Sr2RuFeS6 (C2/m)

This crystal was modelled from Sr2RuFeO6 (C2/m) by replacing O by S.

How was it computed?
PBEsol: plane-wave DFT (our DFT code), gave the structure
HSE06: hybrid DFT (our DFT code), at the PBEsol geometry
r2SCAN: meta-GGA DFT (VASP), at the PBEsol geometry

Computing times, on virtual CPUs of a shared AMD EPYC server
Method | k-points | One run
PBEsol (our DFT code) | 7×7×7 | 2.2 min on 1 CPU
r2SCAN (VASP) | 7×7×7 | not given
HSE12 (our DFT code) | 4×4×4 | 3.4 min on 4 CPUs
HSE06 (our DFT code) | 7×7×7 | 98 s on 16 CPUs
One run is the wall time to compute the 10-atom cell from scratch, at fixed geometry with those k-points, plus any analysis of its bands, orbitals and charges, which differs between methods.

A machine-learned potential finds that this structure, once disturbed, distorts and gains at least 67 meV per atom. The formation energy's elemental references include the S8 molecule. HSE06 tends to make a metal's bands too wide and its moments too large, so a GGA is often nearer to measurement. The density of states is a broadened average over interpolated bands, and can be 20% or more from the value at the Fermi level itself. Bulk Sr2RuFeS6 was computed with parallel spins. At its relaxed geometry under PBEsol, one antiparallel start ends within 15 meV per magnetic atom, so the true order is left open.

Where are the atoms?
data_Sr2RuFeS6
_symmetry_space_group_name_H-M 'C2/m'
_symmetry_Int_Tables_number 12
_cell_length_a 11.269
_cell_length_b 6.191
_cell_length_c 6.918
_cell_angle_alpha 90
_cell_angle_beta 127.29
_cell_angle_gamma 90
loop_
_atom_site_label
_atom_site_fract_x
_atom_site_fract_y
_atom_site_fract_z
S1 0.2456 0 0.1611
S2 0.0492 0.2473 0.2971
Fe1 0 0 0
Sr1 0.7517 0 0.246
Ru1 0 0.5 0.5

What does the calculation predict?
Formation energy (eV/atom): PBEsol gives −0.883
Spin moment per atom (μB): PBEsol gives 0.40, HSE06 gives 0.78, r2SCAN gives 0.64
Volume per atom (Å³): PBEsol gives 19.20
Density of states at E_F (states/eV per atom): PBEsol gives 0.88, HSE06 gives 0.23, r2SCAN gives 0.61

It has no band gap in PBEsol, and the states at the Fermi level are mainly S p, Ru d and Fe d. It has none in HSE06 either. The hybrid HSE06 in the program VASP has no result, as it failed a test of convergence. PBEsol+DMFT in the program w2dynamics has no result, as it moved more charge than its fixed density allows.